Relaxed structures: LiCu2Ge

In LiCu2Ge, every Ge atom was replaced by Al, Si or Zn. Each began in the structure of LiCu2Ge, and the atoms and the lattice relaxed within its symmetry.

LiCu2Al (Fm-3m), relaxed in PBEsol (VASP):
{"group": "Fm-3m", "cell": {"a": 5.82}, "sites": [["Al", "4a", 0, 0, 0], ["Cu", "8c", 0.25, 0.25, 0.25], ["Li", "4b", 0, 0, 0.5]]}

LiCu2Si (Fm-3m), relaxed in LDA (GPAW):
{"group": "Fm-3m", "cell": {"a": 5.634}, "sites": [["Cu", "8c", 0.25, 0.25, 0.25], ["Li", "4b", 0, 0, 0.5], ["Si", "4a", 0, 0, 0]]}

LiCu2Zn (Fm-3m), relaxed in PBEsol (VASP):
{"group": "Fm-3m", "cell": {"a": 5.777}, "sites": [["Cu", "8c", 0.25, 0.25, 0.25], ["Li", "4b", 0, 0, 0.5], ["Zn", "4a", 0, 0, 0]]}

LiCu2Zn (Fm-3m), relaxed in LDA (GPAW):
{"group": "Fm-3m", "cell": {"a": 5.691}, "sites": [["Cu", "8c", 0.25, 0.25, 0.25], ["Li", "4b", 0, 0, 0.5], ["Zn", "4a", 0, 0, 0]]}

LiCu2Si (Fm-3m), held on the lattice of LiCu2Ge, relaxed in PBEsol (VASP):
{"group": "Fm-3m", "cell": {"a": 5.812}, "sites": [["Cu", "8c", 0.25, 0.25, 0.25], ["Li", "4b", 0, 0, 0.5], ["Si", "4a", 0, 0, 0]]}

LiCu2Si (Fm-3m), held on the lattice of LiCu2Ge, relaxed in LDA (GPAW):
{"group": "Fm-3m", "cell": {"a": 5.749}, "sites": [["Cu", "8c", 0.25, 0.25, 0.25], ["Li", "4b", 0, 0, 0.5], ["Si", "4a", 0, 0, 0]]}
